Relaxed structures: TiNb5C2N4

In TiNb5C2N4, one C atom in 8 (next to 6 Nb) was replaced by B or O. All runs used one cell of 48 atoms, in which the atoms and the lattice relaxed.

TiNb5C2N4 (P1), relaxed in r2SCAN:
48
Lattice="-6.8178 4.6754 -0.0036 -5.3846 -1.5567 -6.0815 -1.4316 -6.2332 6.0794" pbc="T T T"
N -7.919 0.002 -5.129
N -10.354 1.56 -4.047
Nb -8.132 -1.557 -3.536
Nb -8.133 1.559 -3.536
C -6.106 -1.557 -3.041
C -6.107 1.559 -3.041
Nb -4.066 -1.557 -2.536
Nb -10.884 0.002 -2.539
N -8.646 -3.115 -1.995
N -8.647 0.002 -1.995
N -8.647 3.118 -1.996
Nb -6.461 -6.231 -1.486
Nb -6.461 -3.115 -1.486
Nb -6.461 0.001 -1.486
Nb -6.462 3.117 -1.487
N -4.23 -3.116 -0.995
N -11.047 -1.557 -0.998
N -4.23 0.001 -0.995
Ti -8.883 -4.673 -0.469
Ti -8.884 -1.557 -0.47
Ti -2.067 0 -0.467
Ti -8.884 1.56 -0.47
C -6.883 -4.674 -0.017
C -6.884 -1.557 -0.018
C -0.067 0 -0.015
C -6.884 1.559 -0.018
Nb -11.583 -3.115 0.449
Nb -4.766 -4.674 0.452
Nb -4.766 -1.558 0.452
Nb -4.767 1.558 0.452
N -9.352 0.001 0.95
N -9.351 -3.115 0.95
N -2.534 -1.558 0.953
Nb -7.158 -6.232 1.488
Nb -7.158 -3.116 1.488
Nb -7.159 0.001 1.487
Nb -7.159 3.117 1.487
N -4.968 -6.232 2.036
N -4.969 -3.116 2.035
N -4.969 0 2.035
Nb -2.748 -3.116 2.546
Nb -9.565 -1.557 2.543
C -0.721 -3.117 3.041
C -7.539 -1.558 3.038
Nb -5.498 -4.674 3.543
Nb -5.499 -1.558 3.543
N -3.261 -4.674 4.087
N -5.662 -3.116 5.084

TiNb5C2N4 (P1), relaxed in PBEsol:
48
Lattice="-6.7475 4.6452 0.0043 -5.3224 -1.5472 -6.034 -1.4258 -6.1959 6.0416" pbc="T T T"
N -7.809 0.001 -5.087
N -10.272 1.548 -4.007
Nb -8.097 -1.548 -3.509
Nb -8.097 1.549 -3.51
C -6.041 -1.548 -3.013
C -6.04 1.549 -3.014
Nb -3.98 -1.548 -2.511
Nb -10.728 0 -2.506
N -8.547 -3.097 -1.963
N -8.547 0 -1.964
N -8.547 3.097 -1.965
Nb -6.402 -6.194 -1.482
Nb -6.402 -3.097 -1.483
Nb -6.402 0 -1.484
Nb -6.402 3.098 -1.484
N -4.204 -3.098 -0.986
N -10.952 -1.549 -0.981
N -4.204 0 -0.987
Ti -8.818 -4.646 -0.478
Ti -8.818 -1.549 -0.479
Ti -2.07 0 -0.485
Ti -8.818 1.548 -0.48
C -6.792 -4.646 -0.003
C -6.792 -1.549 -0.004
C -0.044 0 -0.01
C -6.792 1.548 -0.005
Nb -4.669 -4.647 0.484
Nb -11.416 -3.099 0.489
Nb -4.668 -1.55 0.484
Nb -4.668 1.547 0.483
N -2.487 -1.549 0.948
N -9.235 -3.098 0.954
N -9.235 -0.001 0.953
Nb -7.101 -6.195 1.496
Nb -7.101 -3.098 1.496
Nb -7.101 -0.001 1.495
Nb -7.101 3.096 1.494
N -4.95 -6.196 2.03
N -4.95 -3.099 2.029
N -4.95 -0.001 2.028
Nb -2.775 -3.098 2.526
Nb -9.523 -1.549 2.531
C -0.718 -3.098 3.022
C -7.466 -1.55 3.027
Nb -5.406 -4.647 3.53
Nb -5.406 -1.55 3.529
N -3.225 -4.647 4.072
N -5.63 -3.099 5.054

B substituting for C (next to 6 Nb) in TiNb5C2N4 (P1), 1 in 8, relaxed in r2SCAN:
48
Lattice="-6.8299 4.6774 -0.0024 -5.3943 -1.5593 -6.088 -1.4363 -6.2373 6.0861" pbc="T T T"
N -7.93 -0.001 -5.155
N -10.373 1.554 -4.053
Nb -8.192 -1.504 -3.55
Nb -8.153 1.497 -3.543
B -6.108 -1.56 -3.043
C -6.124 1.567 -3.046
Nb -4.015 -1.561 -2.523
Nb -10.914 0.003 -2.533
N -8.666 -3.123 -2.008
N -8.676 0.001 -1.978
N -8.634 3.122 -2.004
Nb -6.471 -6.24 -1.491
Nb -6.486 -3.112 -1.501
Nb -6.474 -0.006 -1.501
Nb -6.472 3.12 -1.487
N -4.242 -3.116 -0.999
N -11.074 -1.564 -0.997
N -4.243 -0.003 -0.995
Ti -8.903 -4.698 -0.467
Ti -8.893 -1.539 -0.469
Ti -2.064 0.025 -0.461
Ti -8.902 1.541 -0.473
C -6.895 -4.679 -0.017
C -6.888 -1.557 -0.016
C -0.058 0.003 -0.013
C -6.893 1.557 -0.016
Nb -4.774 -4.665 0.444
Nb -11.598 -3.132 0.445
Nb -4.771 1.563 0.443
Nb -4.769 -1.574 0.459
N -9.37 -0.002 0.927
N -9.368 -3.114 0.97
N -2.542 -1.563 0.966
Nb -7.174 -6.24 1.503
Nb -7.172 -3.115 1.49
Nb -7.179 -0.003 1.494
Nb -7.18 3.125 1.499
N -4.978 -6.231 2.034
N -4.978 -3.124 2.041
N -5.007 0.001 2.033
Nb -2.757 -3.185 2.548
Nb -9.583 -1.497 2.547
C -0.727 -3.125 3.044
C -7.549 -1.56 3.044
Nb -5.501 -1.567 3.549
Nb -5.522 -4.662 3.556
N -3.278 -4.681 4.112
N -5.671 -3.115 5.092

B substituting for C (next to 6 Nb) in TiNb5C2N4 (P1), 1 in 8, relaxed in PBEsol:
48
Lattice="-6.7594 4.6486 0.0035 -5.3321 -1.5478 -6.045 -1.4259 -6.1978 6.0503" pbc="T T T"
N -7.83 0.01 -5.084
N -10.281 1.543 -4.021
Nb -8.16 -1.576 -3.524
Nb -8.104 1.587 -3.507
B -6.05 -1.548 -3.021
Nb -3.932 -1.546 -2.513
Nb -10.747 -0.007 -2.513
N -8.573 -3.101 -1.956
N -8.568 0.011 -1.975
N -8.543 3.098 -1.943
Nb -6.405 -6.194 -1.486
Nb -6.42 -3.107 -1.487
Nb -6.415 0.009 -1.485
Nb -6.41 3.098 -1.487
N -4.213 -3.098 -0.989
N -10.967 -1.548 -0.986
N -4.21 0 -0.988
Ti -8.826 -4.637 -0.483
Ti -8.828 -1.563 -0.484
Ti -2.068 -0.013 -0.485
Ti -8.827 1.565 -0.483
C -6.802 -4.646 -0.007
C -6.806 -1.549 -0.008
C -0.048 0 -0.011
C -6.802 1.549 -0.007
Nb -4.677 -4.65 0.479
Nb -11.445 -3.09 0.484
Nb -4.686 -1.544 0.488
Nb -4.676 1.542 0.48
N -9.253 -3.099 0.947
N -2.494 -1.554 0.941
N -9.261 0.002 0.966
Nb -7.105 -6.188 1.492
Nb -7.107 -3.099 1.496
Nb -7.115 0.002 1.495
Nb -7.109 3.089 1.491
N -4.953 -6.191 2.026
N -4.949 -3.103 2.031
N -4.985 0.005 2.022
Nb -2.772 -3.068 2.537
Nb -9.539 -1.581 2.542
C -7.474 -4.643 3.03
C -0.715 -3.102 3.026
C -7.48 -1.55 3.028
Nb -5.417 -4.65 3.531
Nb -5.416 -1.545 3.524
N -3.231 -4.648 4.07
N -5.634 -3.098 5.061

O substituting for C (next to 6 Nb) in TiNb5C2N4 (P1), 1 in 8, relaxed in r2SCAN:
48
Lattice="-6.8097 4.6944 0.0417 -5.3441 -1.5723 -6.104 -1.4249 -6.1922 6.079" pbc="T T T"
N -7.842 -0.006 -5.085
N -10.35 1.496 -4.122
Nb -8.364 -1.671 -3.626
Nb -8.207 1.681 -3.499
C -6.062 -4.645 -3.075
O -6.072 -1.548 -3.052
C -6.097 1.538 -3.043
Nb -3.731 -1.664 -2.578
Nb -10.826 0.138 -2.453
N -8.589 -0.003 -1.995
N -8.574 -3.085 -1.934
N -8.591 3.159 -1.853
Nb -6.417 -6.214 -1.538
Nb -6.521 3.14 -1.525
Nb -6.445 -3.209 -1.429
Nb -6.437 0.11 -1.408
N -4.211 -0.083 -1.08
N -11 -1.55 -1.031
N -4.256 -3.02 -0.933
Ti -8.899 -4.632 -0.485
Ti -8.856 -1.548 -0.52
Ti -8.955 1.561 -0.501
Ti -2.083 0.023 -0.439
C -6.825 -4.643 -0.01
C -6.799 -1.532 -0.007
C -0.047 -0.006 -0.005
C -6.844 1.573 0.005
Nb -4.646 -4.703 0.416
Nb -4.644 1.48 0.456
Nb -11.518 -3 0.564
Nb -4.647 -1.409 0.578
N -9.29 -3.087 0.915
N -2.453 -1.567 0.913
N -9.298 0.022 1.009
Nb -7.084 -6.12 1.397
Nb -7.128 3.019 1.425
Nb -7.133 -3.073 1.536
Nb -7.131 0.015 1.55
N -4.953 -3.128 2.004
N -5.012 -6.16 2.08
N -5.082 0.142 2.146
Nb -9.65 -1.649 2.548
Nb -2.787 -2.954 2.577
C -7.528 -1.513 3.06
Nb -5.377 -1.547 3.519
Nb -5.449 -4.634 3.603
N -3.244 -4.629 4.087
N -5.7 -3.051 5.119

O substituting for C (next to 6 Nb) in TiNb5C2N4 (P1), 1 in 8, relaxed in PBEsol:
48
Lattice="-6.7556 4.6579 0.0251 -5.3149 -1.5584 -6.0461 -1.419 -6.1731 6.0323" pbc="T T T"
N -7.784 0.003 -5.039
N -10.286 1.488 -4.073
Nb -8.305 -1.614 -3.585
Nb -8.152 1.619 -3.479
C -6.022 -4.623 -3.031
O -6.031 -1.545 -3.021
C -6.054 1.532 -3.017
Nb -3.719 -1.625 -2.545
Nb -10.717 0.088 -2.446
N -8.522 -0.016 -1.987
N -8.512 -3.072 -1.935
N -8.511 3.127 -1.878
Nb -6.443 3.116 -1.509
Nb -6.417 -3.182 -1.421
Nb -6.407 0.09 -1.41
N -4.2 -0.074 -1.057
N -4.239 -3.017 -0.957
N -10.936 -1.564 -1.013
Ti -8.864 -4.633 -0.498
Ti -8.809 -1.549 -0.508
Ti -8.893 1.545 -0.51
Ti -2.086 0.01 -0.449
C -6.782 -4.631 -0.014
C -6.759 -1.534 -0.009
C -0.044 -0.001 0.001
C -6.787 1.555 0.001
Nb -4.604 -4.666 0.432
Nb -4.592 1.492 0.453
Nb -11.425 -3.025 0.558
Nb -4.63 -1.458 0.558
N -9.228 -3.082 0.931
N -2.45 -1.554 0.927
N -9.229 0.017 0.997
Nb -7.059 -6.093 1.401
Nb -7.082 3.009 1.418
Nb -7.096 -3.072 1.514
Nb -7.099 0.006 1.528
N -4.993 -6.142 2.049
N -4.934 -3.126 1.989
N -5.045 0.097 2.084
Nb -2.784 -2.99 2.548
Nb -9.591 -1.597 2.526
C -7.465 -1.527 3.029
Nb -5.322 -1.556 3.492
Nb -5.398 -4.62 3.564
N -3.22 -4.622 4.049
Nb -1.07 -4.632 4.527
N -5.662 -3.043 5.074
